Relaxed structures: LuPd2Si2

One point defect at a time was put into LuPd2Si2: Si vacancy; Pd vacancy; Pd interstitial. The perfect cell has 25 atoms. Its lattice was held, and the atoms relaxed.

LuPd2Si2 (I4/mmm), relaxed in r2SCAN:
{"group": "I4/mmm", "cell": {"a": 4.076, "c": 9.936}, "sites": [["Lu", "2a", 0, 0, 0], ["Pd", "4d", 0, 0.5, 0.25], ["Si", "4e", 0, 0, 0.3849]]}

LuPd2Si2 (I4/mmm), relaxed in r2SCAN+SOC:
{"group": "I4/mmm", "cell": {"a": 4.073, "c": 9.941}, "sites": [["Lu", "2a", 0, 0, 0], ["Pd", "4d", 0, 0.5, 0.25], ["Si", "4e", 0, 0, 0.385]]}

A neutral Si vacancy in LuPd2Si2 (I4/mmm), 25-atom cell, relaxed in r2SCAN:
{"group": "I4", "cell": {"a": 9.114, "c": 9.936}, "sites": [["Lu", "2a", 0, 0, 0.3995], ["Lu", "8c", 0.1006, 0.6976, 0.8991], ["Pd", "4b", 0, 0.5, 0.1493], ["Pd", "8c", 0.0985, 0.198, 0.1466], ["Pd", "8c", 0.0988, 0.1979, 0.6533], ["Si", "2a", 0, 0, 0.8023], ["Si", "8c", 0.0999, 0.7029, 0.2828], ["Si", "8c", 0.1015, 0.7011, 0.5144]]}

A neutral Si vacancy in LuPd2Si2 (I4/mmm), 25-atom cell, relaxed in PBEsol:
{"group": "I4", "cell": {"a": 9.046, "c": 9.915}, "sites": [["Lu", "2a", 0, 0, 0.3992], ["Lu", "8c", 0.101, 0.6969, 0.8993], ["Pd", "4b", 0, 0.5, 0.1493], ["Pd", "8c", 0.098, 0.1969, 0.1444], ["Pd", "8c", 0.0988, 0.1974, 0.6544], ["Si", "2a", 0, 0, 0.806], ["Si", "8c", 0.0995, 0.7036, 0.2825], ["Si", "8c", 0.1011, 0.7016, 0.5147]]}

A neutral Si vacancy in LuPd2Si2 (I4/mmm), 25-atom cell, relaxed in r2SCAN+SOC:
{"group": "I4", "cell": {"a": 9.107, "c": 9.941}, "sites": [["Lu", "2a", 0, 0, 0.3994], ["Lu", "8c", 0.1007, 0.6976, 0.8991], ["Pd", "4b", 0, 0.5, 0.1492], ["Pd", "8c", 0.0985, 0.198, 0.1465], ["Pd", "8c", 0.0988, 0.1979, 0.6534], ["Si", "2a", 0, 0, 0.8028], ["Si", "8c", 0.0998, 0.7029, 0.2828], ["Si", "8c", 0.1015, 0.7011, 0.5143]]}

A neutral Pd vacancy in LuPd2Si2 (I4/mmm), 25-atom cell, relaxed in r2SCAN:
{"group": "I-4", "cell": {"a": 9.114, "c": 9.936}, "sites": [["Lu", "2c", 0, 0.5, 0.25], ["Lu", "8g", 0.1013, 0.1986, 0.7521], ["Pd", "2b", 0, 0, 0.5], ["Pd", "8g", 0.1004, 0.7006, 0.9989], ["Pd", "8g", 0.102, 0.6999, 0.5001], ["Si", "4f", 0, 0.5, 0.6343], ["Si", "8g", 0.0952, 0.1916, 0.1299], ["Si", "8g", 0.0991, 0.2005, 0.363]]}

A neutral Pd vacancy in LuPd2Si2 (I4/mmm), 25-atom cell, relaxed in PBEsol:
{"group": "I-4", "cell": {"a": 9.046, "c": 9.915}, "sites": [["Lu", "2c", 0, 0.5, 0.25], ["Lu", "8g", 0.1017, 0.2001, 0.7512], ["Pd", "2b", 0, 0, 0.5], ["Pd", "8g", 0.101, 0.6991, 0.0001], ["Pd", "8g", 0.1031, 0.6998, 0.499], ["Si", "4f", 0, 0.5, 0.6342], ["Si", "8g", 0.093, 0.1862, 0.1275], ["Si", "8g", 0.0988, 0.1998, 0.3619]]}

A neutral Pd vacancy in LuPd2Si2 (I4/mmm), 25-atom cell, relaxed in r2SCAN+SOC:
{"group": "I-4", "cell": {"a": 9.107, "c": 9.941}, "sites": [["Lu", "2c", 0, 0.5, 0.25], ["Lu", "8g", 0.1013, 0.1986, 0.752], ["Pd", "2b", 0, 0, 0.5], ["Pd", "8g", 0.1003, 0.7005, 0.999], ["Pd", "8g", 0.1021, 0.6999, 0.5001], ["Si", "4f", 0, 0.5, 0.6344], ["Si", "8g", 0.0951, 0.1914, 0.13], ["Si", "8g", 0.0991, 0.2006, 0.3629]]}

A neutral Pd interstitial in LuPd2Si2 (I4/mmm), 25-atom cell, relaxed in r2SCAN:
{"group": "C2/m", "cell": {"a": 12.889, "b": 9.936, "c": 9.114, "beta": 135.0}, "sites": [["Lu", "2c", 0, 0, 0.5], ["Lu", "4i", 0.1, 0.5, 0.3004], ["Lu", "4i", 0.2449, 0, 0.1167], ["Pd", "2a", 0, 0, 0], ["Pd", "4g", 0, 0.2641, 0], ["Pd", "8j", 0.1008, 0.2424, 0.8021], ["Pd", "8j", 0.2012, 0.2584, 0.6024], ["Si", "4h", 0, 0.3838, 0.5], ["Si", "8j", 0.1048, 0.1176, 0.3156], ["Si", "8j", 0.2001, 0.3852, 0.1061]]}

A neutral Pd interstitial in LuPd2Si2 (I4/mmm), 25-atom cell, relaxed in PBEsol:
26
Lattice="6.0684 2.0228 -4.9574 2.0228 -6.0684 -4.9574 -6.0684 -2.0228 -4.9574" pbc="T T T"
Pd 0.014 -6.063 -12.491
Pd 2.019 -4.046 -12.277
Si 1.968 -6.043 -11.065
Lu -0.007 -4.042 -9.925
Lu 4.045 -4.05 -9.925
Lu 0.045 -0.481 -9.925
Si -1.915 -6.075 -8.759
Si 1.968 -6.043 -8.786
Si -2.027 -2.023 -8.773
Si 2.069 -2.048 -8.786
Si 5.952 -2.016 -8.759
Pd 2.019 -4.046 -7.575
Pd -2.046 -4.051 -7.533
Pd 2.002 0 -7.52
Pd 0.014 -6.063 -7.36
Pd 0.012 -2.023 -7.374
Pd 4.023 -2.028 -7.36
Si -3.999 -4.071 -6.108
Si 4.153 -4.052 -6.134
Si -0.116 -4.039 -6.134
Si 4.042 0 -6.121
Pd 2.018 -4.045 -4.968
Lu -2.027 -2.023 -4.968
Lu 1.97 -1.541 -4.968
Pd 0.012 -2.023 -2.562
Pd 2.002 0 -2.417

A neutral Pd interstitial in LuPd2Si2 (I4/mmm), 25-atom cell, relaxed in r2SCAN+SOC:
{"group": "C2/m", "cell": {"a": 12.879, "b": 9.941, "c": 9.107, "beta": 135.0}, "sites": [["Lu", "2c", 0, 0, 0.5], ["Lu", "4i", 0.1, 0.5, 0.3003], ["Lu", "4i", 0.245, 0, 0.1167], ["Pd", "2a", 0, 0, 0], ["Pd", "4g", 0, 0.264, 0], ["Pd", "8j", 0.1007, 0.2424, 0.8021], ["Pd", "8j", 0.2013, 0.2585, 0.6025], ["Si", "4h", 0, 0.3839, 0.5], ["Si", "8j", 0.1048, 0.1175, 0.3157], ["Si", "8j", 0.2001, 0.3853, 0.1061]]}
